Relaxed structures: CsBaSb4

One point defect at a time was put into CsBaSb4: Ba vacancy; Cs-on-Ba antisite; B interstitial. The perfect cell has 36 atoms. Its lattice was held, and the atoms relaxed.

A neutral Ba vacancy in CsBaSb4 (Pm), 36-atom cell, relaxed in PBE (VASP):
35
Lattice="-10.9689 0 -0.0337 3.5581 0 10.4362 0 12.948 0" pbc="T T T"
Sb -4.643 0.055 0.12
Sb -4.643 4.261 0.12
Sb -10.061 8.632 0.102
Sb -4.573 8.632 0.095
Sb -6.403 6.471 0.606
Sb -0.914 6.455 0.62
Sb -6.403 10.793 0.606
Sb -0.914 10.809 0.62
Sb -6.528 2.158 0.719
Sb -0.515 2.158 1.039
Ba -3.637 2.158 2.952
Ba -9.135 6.298 2.951
Ba -3.662 6.468 2.988
Ba -3.662 10.796 2.988
Ba -9.135 10.966 2.951
Sb -6.368 8.632 3.702
Sb -0.794 8.632 3.676
Sb -6.315 0.061 3.772
Sb -6.315 4.255 3.772
Sb -0.881 0.058 3.881
Sb -0.881 4.258 3.881
Sb -6.539 6.471 5.641
Sb -6.539 10.793 5.641
Sb -6.396 2.158 5.713
Sb -1.043 6.529 5.668
Sb -1.043 10.735 5.668
Sb -1.24 2.158 5.781
Cs 1.66 0.036 7.535
Cs 1.66 4.28 7.535
Cs -3.771 4.386 7.598
Cs -3.817 8.632 7.631
Cs 1.731 8.632 7.61
Cs -3.771 12.878 7.598
Sb -6.504 4.344 10.366
Sb -6.504 12.92 10.366

A neutral Cs-on-Ba antisite in CsBaSb4 (Pm), 36-atom cell, relaxed in PBE (VASP):
36
Lattice="-10.9689 0 -0.0337 3.5581 0 10.4362 0 12.948 0" pbc="T T T"
Sb -10.167 8.632 0.039
Sb -4.37 4.36 0.108
Sb -4.512 8.632 0.123
Sb -4.37 12.904 0.108
Sb -6.147 2.158 0.516
Sb -1.089 2.158 0.576
Sb -6.297 6.439 0.641
Sb -6.297 10.825 0.641
Sb -1.032 6.503 0.661
Sb -1.032 10.761 0.661
Cs -9.061 2.158 2.886
Ba -9.124 6.411 2.906
Ba -9.124 10.853 2.906
Ba -3.645 2.158 3.066
Ba -3.65 6.51 3.075
Ba -3.65 10.754 3.075
Sb -6.366 8.632 3.713
Sb -0.785 8.632 3.747
Sb -0.88 4.329 3.84
Sb -0.88 12.935 3.84
Sb -6.239 4.334 3.878
Sb -6.239 12.93 3.878
Sb -1.181 2.158 5.734
Sb -6.555 6.527 5.705
Sb -1.087 6.516 5.71
Sb -6.555 10.737 5.705
Sb -1.087 10.748 5.71
Sb -6.366 2.158 5.779
Cs 1.657 0.024 7.431
Cs 1.657 4.292 7.431
Cs 1.653 8.632 7.607
Cs -3.758 4.367 7.696
Cs -3.796 8.632 7.716
Cs -3.758 12.897 7.696
Sb -6.749 4.334 10.349
Sb -6.749 12.93 10.349

A neutral B interstitial in CsBaSb4 (Pm), 36-atom cell, relaxed in PBE (VASP):
37
Lattice="-10.9689 0 -0.0337 3.5581 0 10.4362 0 12.948 0" pbc="T T T"
Sb -9.713 4.193 0.049
Sb -9.648 8.599 0.019
Sb -4.758 4.329 0.11
Sb -4.785 8.676 0.121
Sb -4.726 12.94 0.187
Sb -0.526 6.388 0.295
Sb -9.867 0.017 0.402
Sb -0.697 10.694 0.505
Sb -6.538 2.161 0.711
Sb -6.581 6.501 0.679
Sb -0.771 2.272 0.791
Sb -6.565 10.818 0.786
Sb -0.943 8.66 2.821
Ba -3.666 6.496 2.891
Ba -3.725 2.172 3.016
Ba -9.221 6.53 3.102
Ba -3.673 10.818 3.094
Ba -9.135 2.14 3.234
Ba -9.239 10.807 3.256
Sb -0.889 4.257 3.39
Sb -6.352 4.371 3.774
Sb -6.35 8.669 3.808
Sb -6.345 0.025 3.877
Sb -0.951 0.028 3.958
B -1.095 9.085 4.977
Sb -1.082 2.357 5.61
Sb -1.033 6.859 5.553
Sb -6.589 6.502 5.721
Sb -6.511 2.249 5.762
Sb -6.558 10.808 5.787
Sb -1.011 10.966 6.104
Cs -3.688 4.515 7.468
Cs -3.769 8.687 7.507
Cs 1.596 4.417 7.647
Cs -3.852 0.133 7.69
Cs 1.691 8.67 7.734
Cs 1.753 0.149 7.869
